Relaxed structures: RuPtAgAl

In RuPtAgAl, every Ru atom was replaced by Cu or W. Each began in the structure of RuPtAgAl, and the atoms and the lattice relaxed within its symmetry.

RuPtAgAl (F-43m), relaxed in WC (GPAW):
{"group": "F-43m", "cell": {"a": 6.175}, "sites": [["Ag", "4b", 0, 0, 0.5], ["Al", "4a", 0, 0, 0], ["Pt", "4d", 0.25, 0.25, 0.75], ["Ru", "4c", 0.25, 0.25, 0.25]]}

RuPtAgAl (F-43m), relaxed in TM (VASP):
{"group": "F-43m", "cell": {"a": 6.167}, "sites": [["Ag", "4b", 0, 0, 0.5], ["Al", "4a", 0, 0, 0], ["Pt", "4d", 0.25, 0.25, 0.75], ["Ru", "4c", 0.25, 0.25, 0.25]]}

RuPtAgAl (F-43m), relaxed in HSE06 (our DFT code):
{"group": "F-43m", "cell": {"a": 6.178}, "sites": [["Ag", "4b", 0, 0, 0.5], ["Al", "4a", 0, 0, 0], ["Pt", "4c", 0.25, 0.25, 0.25], ["Ru", "4d", 0.25, 0.25, 0.75]]}

RuPtAgAl (F-43m), relaxed in BLYP (SIESTA):
{"group": "F-43m", "cell": {"a": 6.359}, "sites": [["Ag", "4b", 0, 0, 0.5], ["Al", "4a", 0, 0, 0], ["Pt", "4d", 0.25, 0.25, 0.75], ["Ru", "4c", 0.25, 0.25, 0.25]]}

CuPtAgAl (F-43m), unstable to distortion according to a learned potential, relaxed in r2SCAN (our DFT code):
{"group": "F-43m", "cell": {"a": 6.162}, "sites": [["Ag", "4b", 0, 0, 0.5], ["Al", "4a", 0, 0, 0], ["Cu", "4c", 0.25, 0.25, 0.25], ["Pt", "4d", 0.25, 0.25, 0.75]]}

CuPtAgAl (F-43m), unstable to distortion according to a learned potential, relaxed in WC (GPAW):
{"group": "F-43m", "cell": {"a": 6.151}, "sites": [["Ag", "4b", 0, 0, 0.5], ["Al", "4a", 0, 0, 0], ["Cu", "4c", 0.25, 0.25, 0.25], ["Pt", "4d", 0.25, 0.25, 0.75]]}

CuPtAgAl (F-43m), unstable to distortion according to a learned potential, relaxed in TM (VASP):
{"group": "F-43m", "cell": {"a": 6.129}, "sites": [["Ag", "4b", 0, 0, 0.5], ["Al", "4a", 0, 0, 0], ["Cu", "4d", 0.25, 0.25, 0.75], ["Pt", "4c", 0.25, 0.25, 0.25]]}

CuPtAgAl (F-43m), unstable to distortion according to a learned potential, relaxed in HSE06 (our DFT code):
{"group": "F-43m", "cell": {"a": 6.182}, "sites": [["Ag", "4b", 0, 0, 0.5], ["Al", "4a", 0, 0, 0], ["Cu", "4d", 0.25, 0.25, 0.75], ["Pt", "4c", 0.25, 0.25, 0.25]]}

CuPtAgAl (F-43m), unstable to distortion according to a learned potential, relaxed in BLYP (SIESTA):
{"group": "F-43m", "cell": {"a": 6.324}, "sites": [["Ag", "4b", 0, 0, 0.5], ["Al", "4a", 0, 0, 0], ["Cu", "4c", 0.25, 0.25, 0.25], ["Pt", "4d", 0.25, 0.25, 0.75]]}

WPtAgAl (F-43m), unstable to distortion according to a learned potential, relaxed in PBEsol (our DFT code):
{"group": "F-43m", "cell": {"a": 6.244}, "sites": [["Ag", "4b", 0, 0, 0.5], ["Al", "4a", 0, 0, 0], ["Pt", "4d", 0.25, 0.25, 0.75], ["W", "4c", 0.25, 0.25, 0.25]]}

WPtAgAl (F-43m), unstable to distortion according to a learned potential, relaxed in WC (GPAW):
{"group": "F-43m", "cell": {"a": 6.26}, "sites": [["Ag", "4b", 0, 0, 0.5], ["Al", "4a", 0, 0, 0], ["Pt", "4c", 0.25, 0.25, 0.25], ["W", "4d", 0.25, 0.25, 0.75]]}

WPtAgAl (F-43m), unstable to distortion according to a learned potential, relaxed in TM (VASP):
{"group": "F-43m", "cell": {"a": 6.252}, "sites": [["Ag", "4b", 0, 0, 0.5], ["Al", "4a", 0, 0, 0], ["Pt", "4c", 0.25, 0.25, 0.25], ["W", "4d", 0.25, 0.25, 0.75]]}

WPtAgAl (F-43m), unstable to distortion according to a learned potential, relaxed in HSE06 (our DFT code):
{"group": "F-43m", "cell": {"a": 6.268}, "sites": [["Ag", "4b", 0, 0, 0.5], ["Al", "4a", 0, 0, 0], ["Pt", "4d", 0.25, 0.25, 0.75], ["W", "4c", 0.25, 0.25, 0.25]]}

WPtAgAl (F-43m), unstable to distortion according to a learned potential, relaxed in BLYP (SIESTA):
{"group": "F-43m", "cell": {"a": 6.434}, "sites": [["Ag", "4b", 0, 0, 0.5], ["Al", "4a", 0, 0, 0], ["Pt", "4c", 0.25, 0.25, 0.25], ["W", "4d", 0.25, 0.25, 0.75]]}
